Relaxed structures: TiWO5

Films of TiWO5 with (100) faces were cut to different thicknesses. Each has the bulk's composition, and bare surfaces. Indices refer to the conventional cell of the ordered crystal (Pmn21). The in-plane lattice was held at the bulk's, and all atoms relaxed.

TiWO5 (Pmn21), relaxed in r2SCAN:
{"group": "Pmn2_1", "cell": {"a": 3.775, "b": 3.894, "c": 12.529}, "sites": [["O", "2a", 0, 0.0138, 0.3257], ["O", "2a", 0, 0.4745, 0.8477], ["O", "2a", 0, 0.5009, 0.1475], ["O", "2a", 0, 0.9849, 0.9913], ["O", "2a", 0, 0.9991, 0.6922], ["Ti", "2a", 0, 0.9334, 0.1464], ["W", "2a", 0, 0.9221, 0.8493]]}

The (100) surface of TiWO5 (Pmn21), 3.8 Å film, relaxed in r2SCAN:
14
Lattice="3.8948 0 0 0 12.5286 0 0 0 14.8894" pbc="T T F"
O 3.753 8.636 5.921
O 1.822 10.779 6.092
Ti 0.173 10.806 6.564
O 3.835 3.61 6.693
O 3.841 0.061 7.011
O 1.994 1.819 6.993
W 0.239 1.877 7.309
W 3.656 8.141 7.581
O 0.054 6.325 7.878
O 1.901 8.083 7.896
O 0.059 9.874 8.197
Ti 3.722 4.541 8.325
O 2.073 4.514 8.798
O 0.142 2.372 8.968

The (100) surface of TiWO5 (Pmn21), 5.7 Å film, relaxed in r2SCAN:
21
Lattice="3.8948 0 0 0 12.5286 0 0 0 16.7789" pbc="T T F"
O 0.031 0.386 5.527
O 1.988 10.9 6.241
Ti 0.3 10.712 6.538
O 0.121 8.861 6.601
W 3.667 1.615 6.749
O 1.902 1.653 6.846
O 0.03 3.438 6.799
O 3.891 0.763 8.389
O 2.046 4.617 8.389
Ti 3.739 4.575 8.389
O 0.071 6.54 8.389
W 3.79 8.321 8.389
O 2.026 8.421 8.389
O 0.144 10.653 8.389
O 1.902 1.653 9.933
W 3.667 1.615 10.03
O 0.03 3.438 9.98
O 0.121 8.861 10.178
Ti 0.3 10.712 10.241
O 1.988 10.9 10.538
O 0.031 0.386 11.252

The (100) surface of TiWO5 (Pmn21), 7.6 Å film, relaxed in r2SCAN:
28
Lattice="3.8948 0 0 0 12.5286 0 0 0 18.6683" pbc="T T F"
O 3.88 9.007 6.08
O 3.829 0.295 6.335
O 1.908 10.947 6.449
Ti 0.227 10.854 6.69
O 3.856 6.367 7.109
O 3.821 3.421 7.285
W 3.576 1.614 7.51
O 1.813 1.672 7.506
W 3.684 8.067 7.592
O 1.925 8.159 7.829
O 0.033 10.107 8.418
Ti 3.658 4.864 8.479
O 1.983 5.072 8.651
O 3.835 0.989 9.178
O 0.06 7.253 9.49
O 1.912 11.336 10.017
Ti 0.237 11.128 10.19
O 3.861 3.843 10.25
O 1.97 1.895 10.839
W 0.211 1.803 11.076
W 0.319 7.878 11.158
O 2.082 7.937 11.163
O 0.074 9.685 11.384
O 0.038 0.103 11.559
Ti 3.668 4.59 11.978
O 1.987 4.682 12.22
O 0.066 6.559 12.334
O 0.015 2.743 12.588

The (100) surface of TiWO5 (Pmn21), 9.4 Å film, relaxed in r2SCAN:
35
Lattice="3.8948 0 0 0 12.5286 0 0 0 20.5577" pbc="T T F"
O 1.963 1.911 6.082
O 1.803 10.637 6.148
O 3.806 0.121 6.29
O 3.809 3.694 6.504
W 0.267 1.889 6.561
O 3.78 8.641 6.583
Ti 0.142 10.635 6.56
Ti 3.662 4.495 8.34
O 3.83 6.377 8.349
W 3.616 8.197 8.321
O 0.256 1.946 8.362
O 1.976 4.325 8.383
O 1.86 8.226 8.439
O 0.036 10.303 8.371
O 0.16 0.11 10.279
W 0.451 1.857 10.279
O 2.193 1.888 10.279
O 0.062 3.786 10.279
O 3.874 8.613 10.279
Ti 0.35 10.663 10.279
O 2.028 10.745 10.279
O 1.86 8.226 12.119
O 0.256 1.946 12.196
O 1.976 4.325 12.174
Ti 3.662 4.495 12.218
O 3.83 6.377 12.208
W 3.616 8.197 12.236
O 0.036 10.303 12.187
W 0.267 1.889 13.996
O 3.78 8.641 13.975
Ti 0.142 10.635 13.998
O 3.809 3.694 14.054
O 3.806 0.121 14.268
O 1.803 10.637 14.409
O 1.963 1.911 14.476
